Relaxed structures from a DFT study of La on Zn's site in ZnTe (F-43m)

They can include metastable forms and reference structures, such as a clean host or a free molecule. Learned potentials proposed many of the starting structures, and made any amorphous part.

A periodic cell (LaTe27Zn26, charge -1), relaxed in DD-RSH-CAM:
54
Lattice="9.1221 0 -9.1221 0 9.1221 -9.1221 9.1221 9.1221 0" pbc="T T T"
Te 13.677 13.732 -16.726
Te 16.326 16.538 -16.393
Te 11.077 11.168 -16.343
Zn 15.186 12.222 -15.198
Zn 12.007 15.067 -15.121
Zn 18.117 15.129 -15.07
Zn 5.91 9.199 -14.935
Te 10.373 13.476 -13.866
Te 10.598 7.758 -13.822
Te 7.541 10.735 -13.59
Te 13.562 16.612 -13.624
Te 13.829 10.736 -13.476
Te 16.726 13.588 -13.53
Zn 12.129 6.22 -12.258
Zn 9.078 9.207 -12.153
Zn 12.044 12.33 -12.245
Zn 6.062 6.096 -12.103
Zn 15.423 9.216 -12.016
Te 10.651 16.679 -10.912
Te 10.687 4.623 -10.707
Te 13.671 7.698 -10.69
Te 4.575 10.645 -10.697
Te 7.639 7.594 -10.627
Te 10.649 10.695 -10.637
Te 13.72 13.6 -10.626
Te 7.583 13.794 -10.647
Te 17.079 10.46 -10.394
Zn 12.187 15.246 -9.315
Zn 6.282 3.022 -9.181
Zn 15.105 6.116 -9.17
Zn 6.104 9.154 -9.153
Zn 9.088 12.221 -9.16
Zn 9.141 6.051 -9.093
Zn 12.179 9.195 -9.088
La 0.66 8.658 -8.201
Te 4.529 7.623 -7.665
Te 10.581 13.842 -7.67
Te 10.678 7.601 -7.607
Te 7.589 10.689 -7.613
Te 13.75 10.703 -7.601
Te 7.707 4.52 -7.529
Zn 8.172 1.786 -7.152
Zn 3.046 3.162 -6.195
Zn 6.098 6.077 -6.172
Zn 9.124 9.126 -6.128
Zn 3.321 9.31 -6.01
Te 10.658 10.712 -4.68
Te 4.53 4.646 -4.601
Te 7.564 7.639 -4.614
Zn 9.116 6.004 -3.237
Zn 12.163 9.209 -3.141
Zn 0.054 2.929 -2.953
Zn 6.042 3.153 -3.017
Zn 3.151 3.115 -0.109

A periodic cell (LaTe27Zn26, charge -2, net moment 1 μB), relaxed in DD-RSH-CAM:
54
Lattice="9.1221 0 -9.1221 0 9.1221 -9.1221 9.1221 9.1221 0" pbc="T T T"
Te 13.703 13.751 -16.75
Te 10.946 11.375 -16.508
Te 16.391 16.56 -16.447
Zn 12.246 9.441 -15.252
Zn 15.161 12.207 -15.214
Zn 12.022 15.052 -15.126
Zn 5.954 9.158 -14.953
Zn 18.071 15.141 -15.031
Te 10.51 7.776 -13.774
Te 10.382 13.495 -13.83
Te 7.539 10.735 -13.589
Te 13.58 16.593 -13.622
Te 13.761 10.707 -13.549
Te 16.704 13.54 -13.528
Zn 12.105 6.267 -12.297
Zn 12.051 12.308 -12.239
Zn 6.057 6.054 -12.096
Zn 9.005 9.185 -12.109
Zn 15.405 9.262 -12.039
Te 10.685 4.65 -10.761
Te 10.673 16.679 -10.839
Te 13.664 7.714 -10.706
Te 4.603 10.644 -10.716
Te 7.618 7.547 -10.594
Te 10.625 10.688 -10.631
Te 13.749 13.535 -10.607
Te 7.579 13.801 -10.649
Te 17.099 10.411 -10.378
Zn 12.258 15.224 -9.309
Zn 15.123 6.156 -9.175
Zn 6.111 9.14 -9.152
Zn 6.331 2.971 -9.134
Zn 9.147 6.005 -9.073
Zn 12.174 9.196 -9.088
Zn 9.098 12.251 -9.147
La 0.871 8.568 -8.012
Te 4.524 7.666 -7.668
Te 10.678 7.59 -7.604
Te 7.6 10.69 -7.618
Te 13.742 10.685 -7.578
Te 10.588 13.863 -7.644
Te 7.725 4.498 -7.485
Zn 8.173 1.686 -7.192
Zn 3.045 3.162 -6.18
Zn 6.103 6.107 -6.213
Zn 9.127 9.123 -6.118
Te 10.67 10.698 -4.66
Te 4.53 4.68 -4.614
Te 7.567 7.64 -4.603
Zn 9.143 6.039 -3.196
Zn 12.171 9.174 -3.118
Zn 6.044 3.167 -3.041
Zn 0.034 2.9 -2.929
Zn 3.191 3.17 -0.192

A periodic cell (LaTe27Zn26, charge -3), relaxed in DD-RSH-CAM:
54
Lattice="9.1221 0 -9.1221 0 9.1221 -9.1221 9.1221 9.1221 0" pbc="T T T"
Zn 12.399 12.385 -18.202
Zn 15.366 15.361 -18.137
Te 16.941 16.947 -16.867
Te 13.86 13.856 -16.634
Te 11.32 11.302 -16.166
Zn 9.046 6.2 -15.22
Zn 15.291 18.161 -15.231
Zn 15.053 12.05 -15.059
Zn 12.053 15.07 -15.072
Te 13.507 10.424 -13.757
Te 10.419 13.511 -13.788
Te 16.66 13.723 -13.743
Te 13.689 16.68 -13.724
Te 10.602 7.618 -13.613
Te 7.544 10.617 -13.597
Zn 12.151 12.165 -12.329
Zn 15.075 9.174 -12.186
Zn 18.132 12.233 -12.202
Zn 9.17 15.067 -12.186
Zn 12.169 18.115 -12.17
Zn 6.064 6.081 -12.115
Zn 12.127 6.114 -12.134
Zn 9.107 9.142 -12.101
Zn 6.05 12.141 -12.102
Te 16.503 10.792 -10.761
Te 13.663 13.622 -10.684
Te 10.758 16.478 -10.705
Te 10.628 4.525 -10.619
Te 7.611 7.58 -10.585
Te 13.686 7.584 -10.58
Te 4.514 10.588 -10.607
Te 10.66 10.681 -10.609
Te 7.572 13.677 -10.582
Zn 3.221 6.078 -9.06
Zn 6.106 9.117 -9.052
Zn 12.195 9.177 -9.08
Zn 9.161 12.212 -9.064
Zn 6.125 3.204 -9.036
Zn 9.127 6.071 -9.038
Te 4.638 7.628 -7.504
Te 10.682 7.609 -7.548
Te 7.608 10.681 -7.539
Te 13.738 10.676 -7.543
Te 10.677 13.746 -7.538
Te 7.685 4.585 -7.449
Zn 2.011 8.417 -7.067
Zn 8.454 1.963 -6.985
Zn 3.052 3.056 -6.028
Zn 6.161 6.139 -6.022
Zn 9.108 9.111 -6.036
Te 4.574 4.593 -4.507
Te 10.639 10.64 -4.487
Te 7.634 7.629 -4.423
La 0.792 0.815 -0.119

A periodic cell (LaTe27Zn26, net moment 1 μB), relaxed in DD-RSH-CAM:
54
Lattice="9.1221 0 -9.1221 0 9.1221 -9.1221 9.1221 9.1221 0" pbc="T T T"
Zn 11.967 11.951 -18.208
Zn 15.03 15.091 -18.002
Te 10.298 10.295 -17.069
Te 13.542 13.477 -16.694
Te 16.587 16.598 -16.463
Zn 11.984 9.204 -15.382
Zn 9.158 11.952 -15.399
Zn 12.183 15.165 -15.185
Zn 9.193 6.093 -15.09
Zn 6.049 9.191 -15.089
Te 13.59 10.613 -13.777
Te 10.672 13.479 -13.825
Te 16.725 13.696 -13.68
Te 13.684 16.705 -13.681
Te 10.699 7.652 -13.628
Te 7.629 10.687 -13.624
Zn 9.367 15.09 -12.333
Zn 9.245 3.221 -12.192
Zn 3.154 9.19 -12.191
Zn 15.176 9.369 -12.186
Zn 6.101 6.1 -12.143
Zn 12.246 6.169 -12.099
Zn 9.142 9.148 -12.122
Zn 12.202 12.147 -12.139
Zn 6.14 12.259 -12.103
Te 10.898 16.602 -10.773
Te 16.664 11.068 -10.705
Te 10.733 4.632 -10.587
Te 7.622 7.607 -10.622
Te 4.621 10.686 -10.613
Te 10.669 10.662 -10.592
Te 13.685 13.696 -10.642
Te 7.676 13.8 -10.567
Te 13.726 7.66 -10.502
Zn 3.155 6.094 -9.051
Zn 9.148 6.111 -9.095
Zn 6.124 9.148 -9.101
Zn 9.183 12.217 -9.062
Zn 6.051 3.219 -9.003
Zn 12.18 9.188 -9.016
Te 10.686 7.603 -7.559
Te 7.655 10.663 -7.574
Te 10.69 13.75 -7.554
Te 7.654 4.631 -7.512
Te 4.616 7.653 -7.544
Te 13.722 10.707 -7.539
Zn 9.23 9.187 -6.064
Zn 3.091 3.121 -6.031
Zn 6.147 6.171 -5.996
Zn 6.107 12.146 -6.042
Te 4.616 4.636 -4.506
Te 7.745 7.662 -4.512
Te 10.706 10.707 -4.52
La 7.977 8.114 -1.137

A periodic cell (LaTe27Zn26, charge -1, net moment 2 μB), relaxed in DD-RSH-CAM:
54
Lattice="9.1221 0 -9.1221 0 9.1221 -9.1221 9.1221 9.1221 0" pbc="T T T"
Zn 15.326 15.321 -18.176
Zn 12.174 12.194 -17.964
Te 16.963 16.918 -16.97
Te 13.778 13.734 -16.707
Te 10.517 10.612 -16.502
Zn 15.362 18.158 -15.366
Zn 18.178 15.328 -15.333
Zn 12.128 15.148 -15.216
Zn 12.121 9.124 -15.133
Te 16.706 13.741 -13.783
Te 13.841 16.593 -13.848
Te 10.61 7.555 -13.653
Te 13.658 10.636 -13.658
Te 10.616 13.654 -13.679
Te 7.516 10.594 -13.643
Zn 12.368 18.044 -12.362
Zn 9.101 9.113 -12.159
Zn 17.967 12.22 -12.165
Zn 12.112 6.056 -12.113
Zn 15.137 9.129 -12.111
Zn 12.137 12.162 -12.14
Zn 15.213 15.15 -12.134
Te 10.769 16.548 -10.771
Te 4.567 10.568 -10.657
Te 10.584 4.587 -10.572
Te 7.584 7.575 -10.624
Te 13.65 7.556 -10.611
Te 10.621 10.618 -10.624
Te 7.568 13.659 -10.634
Te 13.672 13.659 -10.622
Te 16.497 10.635 -10.516
Zn 3.052 6.043 -9.089
Zn 9.052 6.066 -9.06
Zn 6.07 9.091 -9.101
Zn 12.154 9.11 -9.101
Zn 9.114 12.172 -9.112
Zn 15.087 12.168 -9.015
Te 4.516 7.614 -7.571
Te 10.614 7.572 -7.586
Te 7.596 10.614 -7.592
Te 10.632 13.662 -7.568
Te 7.531 4.558 -7.535
Te 13.634 10.594 -7.518
Zn 9.109 9.096 -6.06
Zn 6.064 12.123 -6.06
Zn 3.026 3.032 -6.03
Zn 9.018 3.039 -5.979
Zn 6.043 6.125 -6.033
Te 10.67 10.574 -4.564
Te 4.528 4.567 -4.524
Te 7.573 7.621 -4.509
Zn 9.09 6.039 -3.052
Zn 6.031 3.024 -3.022
La 1.311 1.33 -1.322

A periodic cell (LaTe27Zn26, charge -1), relaxed in r2SCAN+rVV10:
54
Lattice="9.1221 0 -9.1221 0 9.1221 -9.1221 9.1221 9.1221 0" pbc="T T T"
Te 13.687 13.729 -16.729
Te 11.087 11.158 -16.358
Te 16.333 16.537 -16.407
Zn 15.194 12.223 -15.196
Zn 12.034 15.095 -15.126
Zn 18.131 15.151 -15.086
Te 10.606 7.739 -13.779
Te 10.435 13.525 -13.818
Te 7.523 10.712 -13.599
Te 16.732 13.611 -13.555
Te 13.575 16.636 -13.625
Te 13.814 10.725 -13.51
Zn 12.144 6.202 -12.233
Zn 12.068 12.319 -12.222
Zn 6.059 6.095 -12.11
Zn 9.059 9.208 -12.148
Zn 15.399 9.21 -12.049
Te 10.674 16.66 -10.892
Te 10.686 4.612 -10.694
Te 13.682 7.691 -10.677
Te 4.567 10.654 -10.695
Te 7.576 13.787 -10.651
Te 7.622 7.593 -10.629
Te 10.633 10.693 -10.64
Te 13.727 13.608 -10.618
Te 17.015 10.509 -10.458
Zn 12.196 15.238 -9.291
Zn 6.262 3.021 -9.154
Zn 15.11 6.108 -9.163
Zn 6.096 9.159 -9.157
Zn 9.082 12.227 -9.159
Zn 9.134 6.06 -9.101
Zn 12.168 9.191 -9.1
La 0.645 8.672 -8.219
Te 4.544 7.62 -7.657
Te 10.587 13.814 -7.658
Te 10.67 7.598 -7.61
Te 7.586 10.685 -7.619
Te 13.718 10.69 -7.599
Te 7.69 4.53 -7.547
Zn 8.178 1.782 -7.161
Zn 3.047 3.149 -6.172
Zn 6.106 6.079 -6.165
Zn 9.124 9.131 -6.131
Zn 3.298 9.295 -6.025
Zn 5.908 0.075 -5.836
Te 10.655 10.695 -4.66
Te 4.538 4.64 -4.598
Te 7.583 7.631 -4.612
Zn 9.12 6.013 -3.213
Zn 12.166 9.199 -3.128
Zn 0.051 2.956 -2.975
Zn 6.05 3.14 -3.02
Zn 3.161 3.121 -0.101
